Relaxed structures: CaAuZn3

In CaAuZn3, every Zn atom was replaced by Ag, Cd or Hg. Each began in the structure of CaAuZn3, and the atoms and the lattice relaxed within its symmetry.

CaAuZn3 (I4mm), relaxed in SOGGA11 (VASP):
{"group": "I4mm", "cell": {"a": 4.293, "c": 11.358}, "sites": [["Au", "2a", 0, 0, 0.6111], ["Ca", "2a", 0, 0, 0.0037], ["Zn", "2a", 0, 0, 0.3837], ["Zn", "4b", 0, 0.5, 0.2484]]}

CaAuZn3 (I4mm), relaxed in r2SCAN+D3(BJ)-ATM (our DFT code):
{"group": "I4mm", "cell": {"a": 4.109, "c": 11.226}, "sites": [["Au", "2a", 0, 0, 0.6079], ["Ca", "2a", 0, 0, 0.999], ["Zn", "2a", 0, 0, 0.3826], ["Zn", "4b", 0, 0.5, 0.253]]}

CaAuZn3 (I4mm), relaxed in HSE12s (our DFT code):
{"group": "I4mm", "cell": {"a": 4.131, "c": 11.805}, "sites": [["Au", "2a", 0, 0, 0.6054], ["Ca", "2a", 0, 0, 0.0025], ["Zn", "2a", 0, 0, 0.387], ["Zn", "4b", 0, 0.5, 0.2503]]}

CaAuAg3 (I4mm), relaxed in PBEsol (our DFT code):
{"group": "I4mm", "cell": {"a": 3.975, "c": 13.133}, "sites": [["Ag", "2a", 0, 0, 0.3943], ["Ag", "4b", 0, 0.5, 0.2473], ["Au", "2a", 0, 0, 0.5976], ["Ca", "2a", 0, 0, 0.0089]]}

CaAuAg3 (I4mm), relaxed in r2SCAN+D3(BJ)-ATM (our DFT code):
{"group": "I4mm", "cell": {"a": 3.996, "c": 13.233}, "sites": [["Ag", "2a", 0, 0, 0.3942], ["Ag", "4b", 0, 0.5, 0.2474], ["Au", "2a", 0, 0, 0.597], ["Ca", "2a", 0, 0, 0.0093]]}

CaAuAg3 (I4mm), relaxed in HSE06 (our DFT code):
{"group": "I4mm", "cell": {"a": 4.092, "c": 13.224}, "sites": [["Ag", "2a", 0, 0, 0.3935], ["Ag", "4b", 0, 0.5, 0.2463], ["Au", "2a", 0, 0, 0.5975], ["Ca", "2a", 0, 0, 0.0118]]}

CaAuCd3 (I4mm), relaxed in PBEsol (our DFT code):
{"group": "I4mm", "cell": {"a": 4.164, "c": 13.383}, "sites": [["Au", "2a", 0, 0, 0.5964], ["Ca", "2a", 0, 0, 0.0184], ["Cd", "2a", 0, 0, 0.3957], ["Cd", "4b", 0, 0.5, 0.2425]]}

CaAuCd3 (I4mm), relaxed in r2SCAN+D3(BJ)-ATM (our DFT code):
{"group": "I4mm", "cell": {"a": 4.186, "c": 13.422}, "sites": [["Au", "2a", 0, 0, 0.5964], ["Ca", "2a", 0, 0, 0.0178], ["Cd", "2a", 0, 0, 0.3957], ["Cd", "4b", 0, 0.5, 0.2428]]}

CaAuCd3 (I4mm), relaxed in HSE06 (our DFT code):
{"group": "I4mm", "cell": {"a": 4.302, "c": 13.308}, "sites": [["Au", "2a", 0, 0, 0.5978], ["Ca", "2a", 0, 0, 0.0186], ["Cd", "2a", 0, 0, 0.3945], ["Cd", "4b", 0, 0.5, 0.2422]]}

CaAuHg3 (I4mm), relaxed in r2SCAN (our DFT code):
{"group": "I4mm", "cell": {"a": 4.285, "c": 13.517}, "sites": [["Au", "2a", 0, 0, 0.5953], ["Ca", "2a", 0, 0, 0.0218], ["Hg", "2a", 0, 0, 0.3956], ["Hg", "4b", 0, 0.5, 0.2414]]}

CaAuHg3 (I4mm), relaxed in SOGGA11 (VASP):
{"group": "I4mm", "cell": {"a": 4.425, "c": 13.093}, "sites": [["Au", "2a", 0, 0, 0.6017], ["Ca", "2a", 0, 0, 0.0151], ["Hg", "2a", 0, 0, 0.3947], ["Hg", "4b", 0, 0.5, 0.242]]}

CaAuHg3 (I4mm), relaxed in r2SCAN+D3(BJ)-ATM (our DFT code):
{"group": "I4mm", "cell": {"a": 4.252, "c": 13.481}, "sites": [["Au", "2a", 0, 0, 0.5956], ["Ca", "2a", 0, 0, 0.02], ["Hg", "2a", 0, 0, 0.396], ["Hg", "4b", 0, 0.5, 0.2419]]}

CaAuHg3 (I4mm), relaxed in HSE12s (our DFT code):
{"group": "I4mm", "cell": {"a": 4.322, "c": 13.457}, "sites": [["Au", "2a", 0, 0, 0.5968], ["Ca", "2a", 0, 0, 0.0202], ["Hg", "2a", 0, 0, 0.3953], ["Hg", "4b", 0, 0.5, 0.2416]]}

CaAuHg3 (I4mm), relaxed in HSE06 (our DFT code):
{"group": "I4mm", "cell": {"a": 4.314, "c": 13.456}, "sites": [["Au", "2a", 0, 0, 0.5966], ["Ca", "2a", 0, 0, 0.0204], ["Hg", "2a", 0, 0, 0.3953], ["Hg", "4b", 0, 0.5, 0.2415]]}

CaAuHg3 (I4mm), held on the lattice of CaAuZn3, relaxed in r2SCAN (our DFT code):
{"group": "I4mm", "cell": {"a": 4.139, "c": 11.229}, "sites": [["Au", "2a", 0, 0, 0.6065], ["Ca", "2a", 0, 0, 0.004], ["Hg", "2a", 0, 0, 0.3914], ["Hg", "4b", 0, 0.5, 0.2467]]}

CaAuHg3 (I4mm), held on the lattice of CaAuZn3, relaxed in PBEsol (our DFT code):
{"group": "I4mm", "cell": {"a": 4.089, "c": 11.266}, "sites": [["Au", "2a", 0, 0, 0.6055], ["Ca", "2a", 0, 0, 0.0043], ["Hg", "2a", 0, 0, 0.3922], ["Hg", "4b", 0, 0.5, 0.2467]]}

CaAuHg3 (I4mm), held on the lattice of CaAuZn3, relaxed in r2SCAN+D3(BJ)-ATM (our DFT code):
{"group": "I4mm", "cell": {"a": 4.11, "c": 11.221}, "sites": [["Au", "2a", 0, 0, 0.6061], ["Ca", "2a", 0, 0, 0.0039], ["Hg", "2a", 0, 0, 0.3918], ["Hg", "4b", 0, 0.5, 0.2468]]}

CaAuHg3 (I4mm), held on the lattice of CaAuZn3, relaxed in HSE06 (our DFT code):
{"group": "I4mm", "cell": {"a": 4.112, "c": 11.777}, "sites": [["Au", "2a", 0, 0, 0.6031], ["Ca", "2a", 0, 0, 0.0059], ["Hg", "2a", 0, 0, 0.3938], ["Hg", "4b", 0, 0.5, 0.2463]]}
